Relaxed structures: Ta2Ge3

In Ta2Ge3, every Ta atom was replaced by Ti, Nb or Mo. Each began in the structure of Ta2Ge3, and the atoms and the lattice relaxed within its symmetry.

Ti2Ge3 (C2/m), relaxed in PBEsol (GPAW):
{"group": "C2/m", "cell": {"a": 9.258, "b": 3.658, "c": 6.188, "beta": 131.25}, "sites": [["Ge", "2a", 0, 0, 0], ["Ge", "4i", 0.1847, 0, 0.7539], ["Ti", "4i", 0.074, 0.5, 0.3463]]}

Nb2Ge3 (C2/m), relaxed in PBEsol (GPAW):
{"group": "C2/m", "cell": {"a": 9.273, "b": 3.615, "c": 6.465, "beta": 131.39}, "sites": [["Ge", "2a", 0, 0, 0], ["Ge", "4i", 0.1977, 0, 0.6236], ["Nb", "4i", 0.0655, 0.5, 0.7923]]}

Mo2Ge3 (C2/m), relaxed in r2SCAN (VASP):
{"group": "C2/m", "cell": {"a": 8.668, "b": 3.234, "c": 6.584, "beta": 123.83}, "sites": [["Ge", "2a", 0, 0, 0], ["Ge", "4i", 0.1001, 0.5, 0.3979], ["Mo", "4i", 0.1849, 0, 0.7828]]}

Mo2Ge3 (C2/m), relaxed in PBEsol (GPAW):
{"group": "C2/m", "cell": {"a": 8.646, "b": 3.195, "c": 6.579, "beta": 123.9}, "sites": [["Ge", "2a", 0, 0, 0], ["Ge", "4i", 0.1004, 0.5, 0.3986], ["Mo", "4i", 0.1861, 0, 0.7836]]}

Mo2Ge3 (C2/m), held on the lattice of Ta2Ge3, relaxed in r2SCAN (VASP):
{"group": "C2/m", "cell": {"a": 9.275, "b": 3.625, "c": 6.538, "beta": 131.43}, "sites": [["Ge", "2a", 0, 0, 0], ["Ge", "4i", 0.1952, 0, 0.6184], ["Mo", "4i", 0.0553, 0.5, 0.7826]]}

Mo2Ge3 (C2/m), held on the lattice of Ta2Ge3, relaxed in PBEsol (GPAW):
{"group": "C2/m", "cell": {"a": 9.25, "b": 3.601, "c": 6.539, "beta": 131.74}, "sites": [["Ge", "2a", 0, 0, 0], ["Ge", "4i", 0.196, 0, 0.6188], ["Mo", "4i", 0.0586, 0.5, 0.7828]]}
